Computed properties of InAsS2 (R-3m)

This crystal was derived from InBiS2 (R-3m) by replacing Bi by As.

The geometry is from r2SCAN (VASP, 450 eV cutoff) under symmetry constraints. Single-point runs followed with the hybrid HSE06 (VASP) and RPA@r2SCAN (VASP). Values from PBEsol (GPAW) follow a separate relaxation.

Computing times, on virtual CPUs of a shared Intel Xeon server
Method | k-points | One run
r2SCAN (VASP) | 12×12×12 | not given
r2SCAN (GPAW) | 12×12×12 | 12 min on 8 CPUs
PBEsol (GPAW) | 12×12×12 | 3.4 min on 6 CPUs
r2SCAN+D3(BJ) (VASP) | 12×12×12 | not given
OFR2 (VASP) | 12×12×12 | not given
HSE06 (VASP) | 10×10×10 | not given
RPA@r2SCAN (VASP) | n/a | not given
One run is the wall time to compute the 4-atom cell from scratch, at fixed geometry with those k-points, plus any analysis of its bands, orbitals and charges, which differs between methods. HSE06 (VASP) takes its exact exchange from every second k-point along each axis. The RPA's time for a cell covers about twenty starts of its program, on the primitive cell and several k-meshes, which count as one run.

A machine-learned potential finds that this structure, once disturbed, distorts and gains at least 253 meV per atom. The formation energy's elemental references include the S8 molecule. The RPA's numerical error is about 5 meV per atom in a crystal with a clear gap and 15 in one without, or at times three times that, so it doesn't resolve smaller differences. The Fermi velocity is from interpolated bands, which at times puts it 10 to 20% too low. HSE06 tends to make a metal's bands too wide and its moments too large, so a GGA is often nearer to measurement. The density of states is a broadened average over interpolated bands, and can be 20% or more from the value at the Fermi level itself.

{"space_group": "R-3m (No. 166, hexagonal axes)", "abc_angstrom": [3.696, 3.696, 23.77], "angles": [90, 90, 120], "sites": [["S", "6c", 0, 0, 0.1039], ["In", "3b", 0, 0, 0.5], ["As", "3a", 0, 0, 0]]}

At 0 K, local-orbital PBEsol in the program SIESTA finds it unstable, with imaginary vibration at the zone centre (down to 123i cm⁻¹).

Property | r2SCAN | HSE06 | PBEsol | RPA@r2SCAN
Formation energy (eV/atom) | −0.219 | n/a | −0.166 | −0.276
Volume per atom (Å³) | 23.43 | n/a | 22.78 | n/a
Density of states at E_F (states/eV per atom) | 0.19 | 0.16 | 0.19 | n/a
Mean Fermi velocity (10⁵ m/s) | 7.9 | 9.5 | 8.0 | n/a

It has no band gap in r2SCAN, and the states at the Fermi level are mainly As p. It has none in HSE06 either.